Relaxed structures: PbZnSSe

In PbZnSSe, every Pb atom was replaced by Ge or Cd. Each began in the structure of PbZnSSe, and the atoms and the lattice relaxed within its symmetry.

CdZnSSe (Pmm2), held on the lattice of PbZnSSe, relaxed in PBE (GPAW):
{"group": "Pmm2", "cell": {"a": 4.137, "b": 5.55, "c": 4.614}, "sites": [["Cd", "1a", 0, 0, 0.3201], ["S", "1b", 0, 0.5, 0.1151], ["Se", "1c", 0.5, 0, 0.6809], ["Zn", "1d", 0.5, 0.5, 0.8839]]}
